Relaxed structures: WN2

In WN2, one N atom in 16 was replaced by C, O or Ge. All runs used one cell of 24 atoms, in which the atoms and the lattice relaxed.

C substituting for N in WN2 (Fd-3m), 1 in 16, spin-polarized, relaxed in PBE (VASP):
{"group": "R-3m", "cell": {"a": 12.196, "c": 14.824}, "sites": [["C", "3b", 0, 0, 0.5], ["N", "9d", 0, 0.5, 0.5], ["N", "18f", 0, 0.2488, 0], ["N", "18h", 0.0846, 0.1691, 0.666], ["W", "6c", 0, 0, 0.37], ["W", "18h", 0.0014, 0.5007, 0.6253]]}

O substituting for N in WN2 (Fd-3m), 1 in 16, spin-polarized, relaxed in PBE (VASP):
{"group": "R-3m", "cell": {"a": 12.093, "c": 14.965}, "sites": [["N", "9d", 0, 0.5, 0.5], ["N", "18f", 0, 0.2502, 0], ["N", "18h", 0.0822, 0.1644, 0.6687], ["O", "3b", 0, 0, 0.5], ["W", "6c", 0, 0, 0.3735], ["W", "18h", 0.0003, 0.5001, 0.6241]]}

Ge substituting for N in WN2 (Fd-3m), 1 in 16, spin-polarized, relaxed in PBE (VASP):
{"group": "R-3m", "cell": {"a": 12.222, "c": 15.388}, "sites": [["Ge", "3b", 0, 0, 0.5], ["N", "9d", 0, 0.5, 0.5], ["N", "18f", 0, 0.2485, 0], ["N", "18h", 0.0855, 0.171, 0.6792], ["W", "6c", 0, 0, 0.3452], ["W", "18h", 0.0068, 0.5034, 0.6212]]}
